Relaxed structures: Ta3Fe

In Ta3Fe, a fraction x of the Ta atoms was replaced by Ti. Every composition used one cell of 8 atoms with 6 of these sites, and the atoms and the lattice relaxed.

Ta5TiFe2 (P-4m2), relaxed in PBEsol:
{"group": "P-4m2", "cell": {"a": 5.021, "c": 4.938}, "sites": [["Fe", "2g", 0, 0.5, 0.2536], ["Ta", "1d", 0, 0, 0.5], ["Ta", "4k", 0.2496, 0.5, 0.7514], ["Ti", "1a", 0, 0, 0]]}

Ta5TiFe2 (P-4m2), relaxed in r2SCAN+rVV10:
{"group": "P-4m2", "cell": {"a": 5.031, "c": 4.959}, "sites": [["Fe", "2g", 0, 0.5, 0.2539], ["Ta", "1d", 0, 0, 0.5], ["Ta", "4k", 0.2496, 0.5, 0.7514], ["Ti", "1a", 0, 0, 0]]}

Ta5TiFe2 (P-4m2), relaxed in HSE06:
{"group": "P-4m2", "cell": {"a": 5.035, "c": 4.953}, "sites": [["Fe", "2g", 0, 0.5, 0.2555], ["Ta", "1d", 0, 0, 0.5], ["Ta", "4k", 0.2495, 0.5, 0.7514], ["Ti", "1a", 0, 0, 0]]}

Ta5TiFe2 (P-4m2), relaxed in HISS:
{"group": "P-4m2", "cell": {"a": 5.024, "c": 4.926}, "sites": [["Fe", "2g", 0, 0.5, 0.2561], ["Ta", "1d", 0, 0, 0.5], ["Ta", "4k", 0.2491, 0.5, 0.7513], ["Ti", "1a", 0, 0, 0]]}

TaTi2Fe (Ama2), relaxed in PBEsol:
{"group": "Ama2", "cell": {"a": 4.933, "b": 6.707, "c": 7.177}, "sites": [["Fe", "4b", 0.25, 0.2447, 0.7497], ["Ta", "4b", 0.25, 0.382, 0.3654], ["Ti", "4a", 0, 0, 0.5011], ["Ti", "4b", 0.25, 0.11, 0.1338]]}

TaTi2Fe (Ama2), relaxed in r2SCAN+rVV10:
{"group": "Ama2", "cell": {"a": 5.012, "b": 6.658, "c": 7.231}, "sites": [["Fe", "4b", 0.25, 0.244, 0.7494], ["Ta", "4b", 0.25, 0.3837, 0.3633], ["Ti", "4a", 0, 0, 0.5021], ["Ti", "4b", 0.25, 0.1069, 0.1351]]}

TaTi2Fe (Ama2), relaxed in HSE06:
{"group": "Ama2", "cell": {"a": 5.11, "b": 6.502, "c": 7.333}, "sites": [["Fe", "4b", 0.25, 0.2437, 0.748], ["Ta", "4b", 0.25, 0.3888, 0.3579], ["Ti", "4a", 0, 0, 0.5038], ["Ti", "4b", 0.25, 0.0971, 0.1402]]}

TaTi2Fe (Ama2), relaxed in HISS:
{"group": "Ama2", "cell": {"a": 5.133, "b": 6.428, "c": 7.371}, "sites": [["Fe", "4b", 0.25, 0.2441, 0.7475], ["Ta", "4b", 0.25, 0.3911, 0.3562], ["Ti", "4a", 0, 0, 0.5041], ["Ti", "4b", 0.25, 0.0952, 0.1422]]}

TaTi5Fe2 (P-4m2), relaxed in r2SCAN+rVV10:
{"group": "P-4m2", "cell": {"a": 4.828, "c": 5.072}, "sites": [["Fe", "2g", 0, 0.5, 0.2441], ["Ta", "1b", 0.5, 0.5, 0], ["Ti", "1c", 0.5, 0.5, 0.5], ["Ti", "4j", 0, 0.25, 0.7494]]}

TaTi5Fe2 (P-4m2), relaxed in HSE06:
{"group": "P-4m2", "cell": {"a": 4.742, "c": 5.283}, "sites": [["Fe", "2g", 0, 0.5, 0.2462], ["Ta", "1b", 0.5, 0.5, 0], ["Ti", "1c", 0.5, 0.5, 0.5], ["Ti", "4j", 0, 0.2503, 0.7478]]}

TaTi5Fe2 (P-4m2), relaxed in HISS (doubtful: it relaxed to a cell whose proportions differ from the given one's by over 8%):
{"group": "P-4m2", "cell": {"a": 4.702, "c": 5.381}, "sites": [["Fe", "2g", 0, 0.5, 0.2464], ["Ta", "1b", 0.5, 0.5, 0], ["Ti", "1c", 0.5, 0.5, 0.5], ["Ti", "4j", 0, 0.2492, 0.7465]]}

Ti3Fe (Pm-3n), relaxed in PBEsol:
{"group": "Pm-3n", "cell": {"a": 4.855}, "sites": [["Fe", "2a", 0, 0, 0], ["Ti", "6c", 0, 0.5, 0.25]]}

Ti3Fe (Pm-3n), relaxed in r2SCAN+rVV10:
{"group": "Pm-3n", "cell": {"a": 4.885}, "sites": [["Fe", "2a", 0, 0, 0], ["Ti", "6c", 0, 0.5, 0.25]]}

Ti3Fe (Pm-3n), relaxed in HSE06:
{"group": "Pm-3n", "cell": {"a": 4.88}, "sites": [["Fe", "2a", 0, 0, 0], ["Ti", "6c", 0, 0.5, 0.25]]}

Ti3Fe (Pm-3n), relaxed in HISS:
{"group": "Pm-3n", "cell": {"a": 4.883}, "sites": [["Fe", "2a", 0, 0, 0], ["Ti", "6c", 0, 0.5, 0.25]]}
